Relaxed structures: Ta3Cr

One point defect at a time was put into Ta3Cr: Ta-on-Cr antisite; Ta vacancy (13-fold site); B interstitial. The perfect cell has 32 atoms. Its lattice was held, and the atoms relaxed.

Ta3Cr (P4/mmm), relaxed in r2SCAN:
{"group": "P4/mmm", "cell": {"a": 3.157, "c": 6.588}, "sites": [["Cr", "1b", 0, 0, 0.5], ["Ta", "1a", 0, 0, 0], ["Ta", "2h", 0.5, 0.5, 0.2723]]}

Ta3Cr (P4/mmm), relaxed in r2SCAN+rVV10:
{"group": "P4/mmm", "cell": {"a": 3.149, "c": 6.564}, "sites": [["Cr", "1b", 0, 0, 0.5], ["Ta", "1a", 0, 0, 0], ["Ta", "2h", 0.5, 0.5, 0.272]]}

A neutral Ta-on-Cr antisite in Ta3Cr (P4/mmm), 32-atom cell, relaxed in r2SCAN:
{"group": "I4/mmm", "cell": {"a": 8.929, "c": 13.176}, "sites": [["Cr", "2b", 0, 0, 0.5], ["Cr", "4c", 0, 0.5, 0], ["Cr", "8h", 0.2489, 0.2489, 0.5], ["Ta", "2a", 0, 0, 0], ["Ta", "4d", 0, 0.5, 0.25], ["Ta", "4e", 0, 0, 0.2475], ["Ta", "8f", 0.25, 0.25, 0.25], ["Ta", "16n", 0, 0.2477, 0.386], ["Ta", "16n", 0, 0.2574, 0.1162]]}

A neutral Ta-on-Cr antisite in Ta3Cr (P4/mmm), 32-atom cell, relaxed in PBEsol:
{"group": "I4/mmm", "cell": {"a": 8.903, "c": 12.953}, "sites": [["Cr", "2b", 0, 0, 0.5], ["Cr", "4c", 0, 0.5, 0], ["Cr", "8h", 0.2489, 0.2489, 0.5], ["Ta", "2a", 0, 0, 0], ["Ta", "4d", 0, 0.5, 0.25], ["Ta", "4e", 0, 0, 0.2484], ["Ta", "8f", 0.25, 0.25, 0.25], ["Ta", "16n", 0, 0.2481, 0.3849], ["Ta", "16n", 0, 0.2565, 0.1175]]}

A neutral Ta-on-Cr antisite in Ta3Cr (P4/mmm), 32-atom cell, relaxed in r2SCAN+rVV10:
{"group": "I4/mmm", "cell": {"a": 8.905, "c": 13.129}, "sites": [["Cr", "2b", 0, 0, 0.5], ["Cr", "4c", 0, 0.5, 0], ["Cr", "8h", 0.249, 0.249, 0.5], ["Ta", "2a", 0, 0, 0], ["Ta", "4d", 0, 0.5, 0.25], ["Ta", "4e", 0, 0, 0.2476], ["Ta", "8f", 0.25, 0.25, 0.25], ["Ta", "16n", 0, 0.2478, 0.3859], ["Ta", "16n", 0, 0.2573, 0.1163]]}

A neutral Ta vacancy (13-fold site) in Ta3Cr (P4/mmm), 32-atom cell, relaxed in r2SCAN:
{"group": "I4mm", "cell": {"a": 8.929, "c": 13.176}, "sites": [["Cr", "8d", 0, 0.2507, 0.7481], ["Cr", "8d", 0, 0.2542, 0.251], ["Ta", "2a", 0, 0, 0.3584], ["Ta", "2a", 0, 0, 0.63], ["Ta", "2a", 0, 0, 0.8549], ["Ta", "4b", 0, 0.5, 0.137], ["Ta", "4b", 0, 0.5, 0.367], ["Ta", "8c", 0.2476, 0.2476, 0.8645], ["Ta", "8c", 0.2486, 0.2486, 0.6367], ["Ta", "8d", 0, 0.2353, 0.0058], ["Ta", "8d", 0, 0.2546, 0.4973]]}

A neutral Ta vacancy (13-fold site) in Ta3Cr (P4/mmm), 32-atom cell, relaxed in PBEsol:
{"group": "I4mm", "cell": {"a": 8.903, "c": 12.953}, "sites": [["Cr", "8d", 0, 0.2506, 0.7484], ["Cr", "8d", 0, 0.2556, 0.2511], ["Ta", "2a", 0, 0, 0.3571], ["Ta", "2a", 0, 0, 0.629], ["Ta", "2a", 0, 0, 0.8566], ["Ta", "4b", 0, 0.5, 0.1354], ["Ta", "4b", 0, 0.5, 0.3676], ["Ta", "8c", 0.2475, 0.2475, 0.8659], ["Ta", "8c", 0.2482, 0.2482, 0.6356], ["Ta", "8d", 0, 0.2361, 0.0064], ["Ta", "8d", 0, 0.2537, 0.4967]]}

A neutral Ta vacancy (13-fold site) in Ta3Cr (P4/mmm), 32-atom cell, relaxed in r2SCAN+rVV10:
{"group": "I4mm", "cell": {"a": 8.905, "c": 13.129}, "sites": [["Cr", "8d", 0, 0.2509, 0.7482], ["Cr", "8d", 0, 0.2536, 0.2507], ["Ta", "2a", 0, 0, 0.3583], ["Ta", "2a", 0, 0, 0.6298], ["Ta", "2a", 0, 0, 0.855], ["Ta", "4b", 0, 0.5, 0.1369], ["Ta", "4b", 0, 0.5, 0.3672], ["Ta", "8c", 0.2476, 0.2476, 0.8647], ["Ta", "8c", 0.2486, 0.2486, 0.6365], ["Ta", "8d", 0, 0.2352, 0.006], ["Ta", "8d", 0, 0.2547, 0.4973]]}

A neutral B interstitial in Ta3Cr (P4/mmm), 32-atom cell, relaxed in r2SCAN:
{"group": "I4/mmm", "cell": {"a": 8.929, "c": 13.176}, "sites": [["B", "2b", 0, 0, 0.5], ["Cr", "16n", 0, 0.2537, 0.2447], ["Ta", "4e", 0, 0, 0.1272], ["Ta", "4e", 0, 0, 0.3405], ["Ta", "8g", 0, 0.5, 0.137], ["Ta", "8i", 0, 0.2544, 0], ["Ta", "8j", 0, 0.2476, 0.5], ["Ta", "16m", 0.2494, 0.2494, 0.3644]]}

A neutral B interstitial in Ta3Cr (P4/mmm), 32-atom cell, relaxed in PBEsol:
{"group": "I4/mmm", "cell": {"a": 8.903, "c": 12.953}, "sites": [["B", "2b", 0, 0, 0.5], ["Cr", "16n", 0, 0.2546, 0.2445], ["Ta", "4e", 0, 0, 0.1251], ["Ta", "4e", 0, 0, 0.3392], ["Ta", "8g", 0, 0.5, 0.1358], ["Ta", "8i", 0, 0.2546, 0], ["Ta", "8j", 0, 0.2473, 0.5], ["Ta", "16m", 0.2491, 0.2491, 0.3657]]}

A neutral B interstitial in Ta3Cr (P4/mmm), 32-atom cell, relaxed in r2SCAN+rVV10:
{"group": "I4/mmm", "cell": {"a": 8.905, "c": 13.129}, "sites": [["B", "2b", 0, 0, 0.5], ["Cr", "16n", 0, 0.2538, 0.2447], ["Ta", "4e", 0, 0, 0.1271], ["Ta", "4e", 0, 0, 0.3403], ["Ta", "8g", 0, 0.5, 0.1369], ["Ta", "8i", 0, 0.2544, 0], ["Ta", "8j", 0, 0.2478, 0.5], ["Ta", "16m", 0.2493, 0.2493, 0.3645]]}
